Relaxed structures: Ru2Cl3Br3

One point defect at a time was put into Ru2Cl3Br3: Ru-on-Cl antisite (site 1 of 2); Br vacancy (site 2 of 2). The perfect cell has 32 atoms. Its lattice was held, and the atoms relaxed.

Ru2Cl3Br3 (Amm2), relaxed in rev-vdW-DF2 (VASP):
{"group": "Amm2", "cell": {"a": 5.719, "b": 10.8, "c": 6.251}, "sites": [["Br", "2a", 0, 0, 0.3219], ["Br", "4e", 0.5, 0.1634, 0.1557], ["Cl", "2b", 0.5, 0, 0.6925], ["Cl", "4d", 0, 0.1516, 0.8417], ["Ru", "4c", 0.2488, 0, 0.9953]]}

A neutral Ru-on-Cl antisite (site 1 of 2) in Ru2Cl3Br3 (Amm2), 32-atom cell, relaxed in rev-vdW-DF2 (VASP):
32
Lattice="-5.7194 0 6.2509 -5.7194 0 -6.2509 0 -10.8004 0" pbc="T T T"
Cl -5.811 -9.054 -5.329
Cl -5.696 -1.557 -5.297
Br -5.74 -5.516 -5.142
Ru -4.295 -5.593 -3.102
Ru -7.145 -5.48 -3.083
Br -5.109 -10.68 -2.515
Cl -5.633 -3.883 -2.186
Cl -5.765 -7.156 -2.105
Cl -2.86 -5.574 -1.207
Cl -8.579 -5.413 -1.189
Br -2.86 -8.986 -1.038
Br -8.579 -9.028 -0.923
Br -2.86 -1.791 -0.935
Br -8.579 -1.581 -0.797
Ru -4.355 -10.753 -0.115
Ru -1.365 -10.753 -0.115
Ru -9.92 -10.649 0.394
Ru -7.238 -10.649 0.394
Cl -5.627 -9.054 0.922
Cl -5.743 -1.557 0.954
Br -5.698 -5.516 1.109
Cl -2.86 0.001 1.794
Br -8.579 -7.422 2.075
Br -8.579 -3.83 2.11
Br -2.86 -7.267 2.201
Br -2.86 -3.684 2.194
Ru -8.579 -9.997 2.427
Ru -7.143 -5.593 3.149
Ru -4.294 -5.48 3.168
Br -6.329 -10.68 3.736
Cl -5.673 -7.156 4.146
Cl -5.805 -3.883 4.065

A neutral Br vacancy (site 2 of 2) in Ru2Cl3Br3 (Amm2), 32-atom cell, relaxed in rev-vdW-DF2 (VASP):
{"group": "Amm2", "cell": {"a": 10.8, "b": 11.439, "c": 12.502}, "sites": [["Br", "2a", 0, 0, 0.8449], ["Br", "2b", 0.5, 0, 0.0862], ["Br", "2b", 0.5, 0, 0.587], ["Br", "8f", 0.16, 0.2351, 0.4175], ["Br", "8f", 0.3367, 0.2499, 0.6689], ["Cl", "4c", 0.1447, 0, 0.0752], ["Cl", "4c", 0.1492, 0, 0.5937], ["Cl", "4c", 0.3478, 0, 0.3254], ["Cl", "4c", 0.3489, 0, 0.8275], ["Cl", "4d", 0, 0.2495, 0.6577], ["Cl", "4e", 0.5, 0.2495, 0.401], ["Ru", "4d", 0, 0.1217, 0.5158], ["Ru", "4d", 0, 0.1359, 0.0025], ["Ru", "4e", 0.5, 0.1245, 0.7502], ["Ru", "4e", 0.5, 0.1245, 0.2493]]}
